Relaxed structures: Hf4WSi5

Hydrostatic pressure was applied to Hf4WSi5. The atoms and the lattice relaxed at each pressure.

Hf4WSi5 (R-3m), at 3 GPa, relaxed in r2SCAN:
{"group": "R-3m", "cell": {"a": 3.703, "c": 45.285}, "sites": [["Hf", "6c", 0, 0, 0.1038], ["Hf", "6c", 0, 0, 0.2988], ["Si", "3a", 0, 0, 0], ["Si", "6c", 0, 0, 0.1951], ["Si", "6c", 0, 0, 0.4025], ["W", "3b", 0, 0, 0.5]]}

Hf4WSi5 (R-3m), at 6 GPa, relaxed in r2SCAN:
{"group": "R-3m", "cell": {"a": 3.678, "c": 45.003}, "sites": [["Hf", "6c", 0, 0, 0.1037], ["Hf", "6c", 0, 0, 0.2989], ["Si", "3a", 0, 0, 0], ["Si", "6c", 0, 0, 0.1952], ["Si", "6c", 0, 0, 0.4025], ["W", "3b", 0, 0, 0.5]]}

Hf4WSi5 (R-3m), at 9 GPa, relaxed in r2SCAN:
{"group": "R-3m", "cell": {"a": 3.656, "c": 44.723}, "sites": [["Hf", "6c", 0, 0, 0.1036], ["Hf", "6c", 0, 0, 0.2989], ["Si", "3a", 0, 0, 0], ["Si", "6c", 0, 0, 0.1953], ["Si", "6c", 0, 0, 0.4024], ["W", "3b", 0, 0, 0.5]]}
